Computed properties of TaVNb2Se10 (Pm)

This crystal was derived from TaNbO5 (P2/m; itself made from Ta2O5 by substitution) by replacing O by Se, then replacing 50% of the Ta by V in an ordered pattern.

Method
PBEsol: plane-wave DFT (Quantum ESPRESSO), gave the structure
PET-MAD-S 1.6: machine-learned potential, relaxed for itself

Computing times, on virtual CPUs of a shared server
Method | k-points | One run
PBEsol (Quantum ESPRESSO) | 5×8×2 | 5.3 min on 16 CPUs
r2SCAN (VASP) | 5×8×2 | not given
PET-MAD-S 1.6 | n/a | under 1 s on 1 CPU
One run is the wall time to compute the 14-atom cell from scratch, at fixed geometry with those k-points, plus any analysis of its bands, orbitals and charges, which differs between methods.

A machine-learned potential finds that this structure, once disturbed, distorts and gains at least 114 meV per atom.

Structure
The crystal is monoclinic (Pm). Its primitive cell in fractional coordinates:
a, b, c = 6.103, 3.866, 15.856 Å; α, β, γ = 90°, 90.81°, 90°
Se 0.4108 0 0.8843
Se 0.5981 0 0.1096
Se 0.8576 0 0.6205
Se 0.1046 0 0.3906
Se 0.3152 0.5 0.7031
Se 0.6921 0.5 0.2931
Se 0.8181 0.5 0.7872
Se 0.191 0.5 0.2087
Se 0.0034 0.5 0.9983
Se 0.5123 0.5 0.5024
Nb 0.1677 0.5 0.8585
Nb 0.8365 0.5 0.1391
V 0.6493 0.5 0.6418
Ta 0.3431 0.5 0.3628

Ta has 5 Se at 2.41 to 2.60 Å; Nb has 5 Se at 2.40 to 2.64 Å; V has 5 Se at 2.27 to 2.51 Å.

Stability
At 0 K, PET-MAD-S 1.6 finds almost no stiffness against one strain.

Properties
Method | Formation energy (eV/atom) | Volume per atom (Å³)
PBEsol | −0.338 | 26.72
PET-MAD-S 1.6 | −0.470 | 30.10

It has no band gap in PBEsol.